Relaxed structures: In2AlAsSb2

Films of In2AlAsSb2 with (11-20) faces were cut to different thicknesses. Each has the bulk's composition, and bare surfaces. Indices refer to the conventional cell of the ordered crystal (P3m1). The in-plane lattice was held at the bulk's, and all atoms relaxed.

In2AlAsSb2 (P3m1), relaxed in PBE (VASP):
{"group": "P3m1", "cell": {"a": 4.495, "c": 10.975}, "sites": [["Al", "1a", 0, 0, 0.9876], ["As", "1a", 0, 0, 0.7615], ["In", "1b", "1/3", "2/3", 0.326], ["In", "1c", "2/3", "1/3", 0.6853], ["Sb", "1b", "1/3", "2/3", 0.0653], ["Sb", "1c", "2/3", "1/3", 0.4243]]}

The (11-20) surface of In2AlAsSb2 (P3m1), 4.5 Å film, relaxed in PBE (VASP):
12
Lattice="10.9746 0 0 0 7.7857 0 0 0 15.2475" pbc="T T F"
Sb 6.208 6.67 6.041
Sb 10.091 1.571 6.246
As 2.481 4.03 6.338
In 7.478 1.102 7.323
In 3.655 6.24 7.262
Al 0.267 3.744 7.351
In 7.478 4.995 7.924
Al 0.267 7.637 7.897
In 3.655 2.347 7.985
As 2.481 0.137 8.909
Sb 10.091 5.464 9.001
Sb 6.208 2.777 9.206

The (11-20) surface of In2AlAsSb2 (P3m1), 6.7 Å film, relaxed in PBE (VASP):
18
Lattice="10.9746 0 0 0 7.7857 0 0 0 17.4951" pbc="T T F"
Sb 6.355 6.412 6.091
Sb 10.316 1.3 6.301
As 2.591 3.876 6.34
In 7.518 1.104 6.859
In 3.624 6.271 6.931
Al 0.266 3.704 7.057
As 2.52 0.157 8.748
Al 0.008 0.266 8.748
In 3.284 2.791 8.748
Sb 6.185 2.788 8.748
Sb 10.062 5.446 8.748
In 7.141 5.501 8.748
Al 0.266 3.704 10.438
In 7.518 1.104 10.636
In 3.624 6.271 10.564
Sb 10.316 1.3 11.194
As 2.591 3.876 11.155
Sb 6.355 6.412 11.404

The (11-20) surface of In2AlAsSb2 (P3m1), 9.0 Å film, relaxed in PBE (VASP):
24
Lattice="10.9746 0 0 0 7.7857 0 0 0 19.7426" pbc="T T F"
Sb 6.314 6.438 5.991
Sb 10.312 1.302 6.28
As 2.614 3.878 6.357
In 7.546 1.023 6.964
In 3.664 6.235 7.081
Al 0.318 3.65 7.155
In 7.255 5.36 8.491
Al 0.037 0.168 8.64
In 3.388 2.689 8.644
As 2.529 0.111 8.841
Sb 6.257 2.709 8.836
Sb 10.127 5.365 8.838
Sb 10.127 1.472 10.905
As 2.529 4.004 10.901
Sb 6.257 6.601 10.906
Al 0.037 4.061 11.102
In 3.388 6.582 11.099
In 7.255 1.467 11.252
Al 0.318 7.543 12.587
In 3.664 2.342 12.662
In 7.546 4.916 12.779
As 2.614 7.771 13.386
Sb 10.312 5.195 13.463
Sb 6.314 2.545 13.751
